HgIn2S4 (I-4)

This crystal was modelled from HgGa2Se4 (I-4) by replacing Se by S, then replacing Ga by In.

r2SCAN: meta-GGA DFT (VASP), gave the structure
HSE06@PBE: hybrid DFT (GPAW), at the r2SCAN geometry
PBEsol: plane-wave DFT (GPAW), relaxed for itself
PET-OMat-S: machine-learned potential, relaxed for itself

Computing times, on virtual CPUs of a shared server
Method | k-points | One run
r2SCAN (VASP) | 6×6×6 | not given
r2SCAN (GPAW) | 6×6×6 | 16 min on 8 CPUs
PBEsol (GPAW) | 6×6×6 | 4.3 min on 2 CPUs
SCAN (VASP) | 6×6×6 | not given
HSE06@PBE (GPAW) | 4×4×4 | 4.3 min on 4 CPUs
PET-OMat-S | n/a | under 1 s on 1 CPU
One run is the wall time to compute the 7-atom cell from scratch, at fixed geometry with those k-points, plus any analysis of its bands, orbitals and charges, which differs between methods.

Spin-orbit coupling is left out of the properties listed below, though the crystal holds Hg. The formation energy's elemental references include the S8 molecule.

Tetragonal, I-4 (No. 82), with a = 5.726 Å, c = 11.187 Å
In 2b (0, 0, 1/2), 2d (1/2, 0, 1/4)
S 8g (0.231, 0.254, 0.3651)
Hg 2a (0, 0, 0)

In has 4 S at 2.48 Å; Hg has 4 S at 2.58 Å.

At 0 K, PET-OMat-S finds no imaginary vibration in a supercell of 56 atoms.

Property | r2SCAN | HSE06@PBE | PBEsol | PET-OMat-S
Band gap (eV) | 1.55 | 2.01 | 1.07 | n/a
Formation energy (eV/atom) | −0.604 | n/a | −0.491 | −0.454
Volume per atom (Å³) | 26.20 | n/a | 25.20 | 27.15
Bulk modulus (GPa) | n/a | n/a | n/a | 27
Harmonic-mean electron mass (m_e) | 0.187 | n/a | 0.145 | n/a
Harmonic-mean hole mass (m_e) | 0.43 | n/a | 0.32 | n/a

In r2SCAN the gap is direct; the valence edge is mainly S p; the conduction edge is mainly S s, S p, In s and Hg s.

A sample of this composition has been made, with a cell that fits Fd-3m (quoted by Brik et al., 2014).